Computed properties of CsNa5Bi2 (P3m1)

The starting structure is a calculated one from the Open Quantum Materials Database.

GPAW relaxed the cell in PBEsol, with GPAW's PBE PAW data sets, plane waves to 500 eV, Gaussian smearing of 0.02 eV. That geometry also served for the hybrid B1WC (VASP). A copy was also relaxed with the machine-learned potential PET-MAD-S 1.6+D3(BJ).

Computing times, on virtual CPUs of a shared AMD EPYC server
Method | k-points | One run
PBEsol (GPAW) | 5×5×2 | 55 s on 2 CPUs
r2SCAN (GPAW) | 5×5×2 | 81 s on 6 CPUs
TASK (VASP) | 5×5×2 | not given
B1WC (VASP) | 3×3×1 | not given
HSE06 (VASP) | 4×4×2 | not given
PET-MAD-S 1.6+D3(BJ) | n/a | under 1 s on 1 CPU
One run is the wall time to compute the 8-atom cell from scratch, at fixed geometry with those k-points, plus any analysis of its bands, orbitals and charges, which differs between methods. Semilocal runs correct the energies, forces and stresses of HSE06 (VASP) for a coarse k-mesh, and a single run's time leaves them out.

Spin-orbit coupling is left out of the properties listed below, though the crystal holds Bi. B1WC is a global hybrid on the Wu-Cohen GGA, made for ferroelectric oxides.

{"space_group": "P3m1 (No. 156)", "abc_angstrom": [5.45, 5.45, 11.297], "angles": [90, 90, 120], "sites": [["Na", "1a", 0, 0, 0.3386], ["Na", "1b", 0.3333, 0.6667, 0.4768], ["Na", "1b", 0.3333, 0.6667, 0.752], ["Na", "1c", 0.6667, 0.3333, 0.2282], ["Na", "1c", 0.6667, 0.3333, 0.6156], ["Cs", "1a", 0, 0, 0.999], ["Bi", "1a", 0, 0, 0.6396], ["Bi", "1b", 0.3333, 0.6667, 0.203]]}

Band gap (eV): PBEsol gives 0.00, B1WC gives 0.29
Formation energy (eV/atom): PBEsol gives −0.368, PET-MAD-S 1.6+D3(BJ) gives −0.496
Volume per atom (Å³): PBEsol gives 36.32, PET-MAD-S 1.6+D3(BJ) gives 35.67
Bulk modulus (GPa): PBEsol gives 13, PET-MAD-S 1.6+D3(BJ) gives 14
Shear modulus (GPa): PBEsol gives 7, PET-MAD-S 1.6+D3(BJ) gives 10

It has no band gap in PBEsol. TASK in the program VASP disagrees on the band gap, giving 1.13 eV.

At 0 K, PBEsol finds no imaginary vibration at the zone centre.